Monoclinic Mg3HgO2S2 from first principles

This crystal was built from Zn2OS (I-42d) by replacing Zn by Hg, then replacing 75% of the Hg by Mg in an ordered pattern.

How was it computed?
The geometry is from r2SCAN (VASP, 520 eV cutoff) under symmetry constraints. Values from the hybrid HSE06 (VASP) and PBEsol (VASP) follow a separate relaxation.

Computing times, on virtual CPUs of a shared Intel Xeon server
Method | k-points | One run
r2SCAN (VASP) | 6×6×6 | 3.1 min on 2 CPUs
PBEsol (VASP) | 6×6×6 | 3 min on 1 CPU
TPSS (VASP) | 6×6×6 | 8.4 min on 1 CPU
r2SCANh (VASP) | 3×3×3 | 4.2 min on 4 CPUs
HSE06 (VASP) | 3×3×3 | 1.7 min on 16 CPUs
One run is the wall time to compute the 8-atom cell from scratch, at fixed geometry with those k-points, plus any analysis of its bands, orbitals and charges, which differs between methods. Semilocal runs correct the energies, forces and stresses of HSE06 (VASP) for a coarse k-mesh, and a single run's time leaves them out.

Spin-orbit coupling is left out of the properties listed below, though the crystal holds Hg. The HSE06 k-mesh is coarse, which can put its gap about 0.1 eV off.

Where are the atoms?
The crystal is monoclinic (C2). Its primitive cell in JSON:
{"lattice_angstrom": [[-2.6075, 2.7368, 5.0899], [2.6075, -2.5813, 5.0129], [2.6075, 2.5813, -5.0129]], "species": ["O", "O", "S", "S", "Mg", "Mg", "Mg", "Hg"], "fractional": [[0.7907, 0.2856, 0.5498], [0.9593, 0.009, 0.9948], [0.2386, 0.7418, 0.4658], [0.5114, 0.4772, 0.0032], [0.692, 0.6329, 0.5813], [0.058, 0.1392, 0.4409], [0.875, 0.2998, 0.9248], [0.375, 0.9144, 0.0394]]}

What does the calculation predict?
Property | Method and value
Band gap (eV) | r2SCAN gives 1.64, HSE06 gives 2.31, PBEsol gives 1.21
Volume per atom (Å³) | r2SCAN gives 17.51, HSE06 gives 17.49, PBEsol gives 17.41
Bulk modulus (GPa) | r2SCAN gives 81, PBEsol gives 79
Harmonic-mean electron mass (m_e) | r2SCAN gives 0.259, HSE06 gives 0.261, PBEsol gives 0.217

In r2SCAN the gap is indirect; the valence edge is mainly S p.

What is known of its stability?
At 0 K, PBEsol finds no imaginary vibration at the zone centre. Its r2SCAN energy of mixing from Hg2OS and Mg2OS in the I-42d structure is −23 meV/atom.